Relaxed structures: PbPtF6

In PbPtF6, every F atom was replaced by H, Cl or Br. Each began in the structure of PbPtF6, and the atoms and the lattice relaxed within its symmetry.

PbPtF6 (R-3m), unstable to distortion according to a learned potential, relaxed in PBE (VASP):
{"group": "R-3m", "cell": {"a": 7.462, "c": 7.167}, "sites": [["F", "18h", 0.0991, 0.5495, 0.8418], ["Pb", "3b", 0, 0, 0.5], ["Pt", "3a", 0, 0, 0]]}
